Relaxed structures: TiFeCoGa

Films of TiFeCoGa with (110) faces were cut to different thicknesses. Each has the bulk's composition, and bare surfaces. The in-plane lattice was held at the bulk's, and all atoms relaxed.

The (110) surface of TiFeCoGa (F-43m), 4.1 Å film, spin-polarized, relaxed in r2SCAN (doubtful):
8
Lattice="5.7576 0 0 0 4.0712 0 0 0 15.0271" pbc="T T F"
Ga 0.021 2.036 6.282
Ti 2.843 2.036 6.354
Fe 4.469 0 6.639
Co 1.304 0 6.718
Co 4.183 2.036 8.309
Fe 1.59 2.036 8.388
Ga 2.9 0 8.745
Ti 5.721 0 8.673

The (110) surface of TiFeCoGa (F-43m), 4.1 Å film, spin-polarized, relaxed in PBEsol:
8
Lattice="5.7334 0 0 0 4.0541 0 0 0 15.0271" pbc="T T F"
Ga 0.007 2.027 6.288
Ti 2.831 2.027 6.436
Co 1.288 0 6.709
Fe 4.474 0 6.705
Fe 1.608 2.027 8.322
Co 4.154 2.027 8.318
Ti 5.698 0 8.591
Ga 2.874 0 8.739

The (110) surface of TiFeCoGa (F-43m), 6.1 Å film, spin-polarized, relaxed in r2SCAN (doubtful):
12
Lattice="5.7576 0 0 0 4.0712 0 0 0 17.0541" pbc="T T F"
Fe 4.403 0 6.338
Ga 0.018 2.036 6.384
Co 1.387 0 6.541
Ti 2.829 2.036 6.504
Ga 2.898 0 8.527
Ti 5.738 0 8.527
Fe 1.47 2.036 8.527
Co 4.284 2.036 8.527
Co 1.387 0 10.513
Ti 2.829 2.036 10.55
Fe 4.403 0 10.716
Ga 0.018 2.036 10.67

The (110) surface of TiFeCoGa (F-43m), 6.1 Å film, spin-polarized, relaxed in PBEsol:
12
Lattice="5.7334 0 0 0 4.0541 0 0 0 17.0541" pbc="T T F"
Ga 0.015 2.027 6.347
Fe 4.383 0 6.546
Ti 2.846 2.027 6.515
Co 1.354 0 6.625
Ga 2.872 0 8.527
Ti 5.729 0 8.527
Fe 1.457 2.027 8.527
Co 4.277 2.027 8.527
Co 1.354 0 10.429
Fe 4.383 0 10.508
Ti 2.846 2.027 10.539
Ga 0.015 2.027 10.707

The (110) surface of TiFeCoGa (F-43m), 8.1 Å film, spin-polarized, relaxed in r2SCAN (doubtful):
16
Lattice="5.7576 0 0 0 4.0712 0 0 0 19.0812" pbc="T T F"
Fe 4.414 0 6.432
Ga 0.008 2.036 6.36
Ti 2.805 2.036 6.509
Co 1.374 0 6.559
Ti 0.009 0 8.525
Ga 2.889 0 8.52
Fe 1.455 2.036 8.501
Co 4.319 2.036 8.493
Co 1.44 0 10.589
Fe 4.334 0 10.58
Ga 0.01 2.036 10.561
Ti 2.888 2.036 10.556
Co 4.252 2.036 12.523
Ti 5.684 0 12.573
Fe 1.536 2.036 12.649
Ga 2.887 0 12.721

The (110) surface of TiFeCoGa (F-43m), 8.1 Å film, spin-polarized, relaxed in PBEsol:
16
Lattice="5.7334 0 0 0 4.0541 0 0 0 19.0812" pbc="T T F"
Ga 0.008 2.027 6.323
Ti 2.844 2.027 6.499
Co 1.333 0 6.63
Fe 4.4 0 6.582
Ga 2.87 0 8.532
Fe 1.447 2.027 8.475
Co 4.295 2.027 8.49
Ti 0.004 0 8.561
Ga 0.003 2.027 10.549
Ti 2.871 2.027 10.52
Co 1.428 0 10.591
Fe 4.314 0 10.607
Fe 1.533 2.027 12.499
Co 4.199 2.027 12.452
Ti 5.711 0 12.583
Ga 2.875 0 12.758
